Sc2VIr5B2 (P4/mbm)

The starting structure is Materials Project mp-20524.

Method
VASP relaxed the atoms and the lattice in PBE, with PBE PAW potentials (B, Sc_sv, V_pv, Ir), a 520 eV cutoff, Gaussian smearing of 0.1 eV and 3×3×8 k-points along the computed cell's own vectors. The spins are collinear and spin–orbit coupling is left out, so no moment has an orbital part. An atom's moment is the part within a sphere round it, so the atoms' moments needn't add up to the cell's. In a test, a search of spin orders like the one below ended with antiparallel spins for three in four known antiferromagnets, and with parallel ones for seven in eight ferromagnets.

Computing times, on virtual CPUs of a shared Intel Xeon server
Method | k-points | Work | Runs | Total CPU time
PBE (VASP) | 3×3×8 | 1 cell of 20 atoms, relaxed | 4 | 80 min
A total includes any relaxation, mostly from another method's geometry, and further runs for band edges, spin states, other properties or references, whose cells and meshes can differ.

The PBE formation energy is against the pure elements, each relaxed by the same method, and has no fitted corrections. In a test on known compounds, such values lay typically 0.05 eV per atom from measured enthalpies, and over 0.18 in one case of ten. It doesn't show whether the crystal is stable against other compounds.

Structure
The crystal is tetragonal, P4/mbm (No. 127), with a = 9.291 Å, c = 3.160 Å. These and the sites are of the conventional cell, and the computed one has 20 atoms.

Element | Site | Position | Spin moment in PBE (μB)
B | 4g | 0.1218, 0.3782, 0 | 0.01
Sc | 4g | 0.3239, 0.1761, 0 | −0.01
V | 2a | 0, 0, 0 | 0.49
Ir | 8j | 0.0714, 0.2158, 1/2 | 0.00
Ir | 2c | 0, 1/2, 1/2 | −0.02

Results
Net spin moment of the 20-atom cell: PBE gives 1.01 μB
Formation energy: PBE gives −0.766 eV/atom
Volume: PBE gives 13.64 Å³ per atom

In PBE the state given has parallel spins, and no gap or one of under 0.1 eV. Its spins started with sizes of 2.5 μB on V. The crystal was first relaxed from a start with parallel spins, and one other pattern of signs was then tried at that geometry. The first state is the one given. The other had antiparallel spins that cancel, and lay 3 meV per atom of V above it. So small a difference leaves the true order open. The relaxation kept the symmetry of the atoms and their starting spins. Any distortions of under 0.02 Å were then averaged out.

Experiment
The measured lattice constant a is 9.29 Å (Nagelschmitz et al., 1998; one of 2 reports), while PBE gives 9.291 Å. The measured lattice constant c is 3.116 Å (Nagelschmitz et al., 1998; one of 2 reports), while PBE gives 3.160 Å.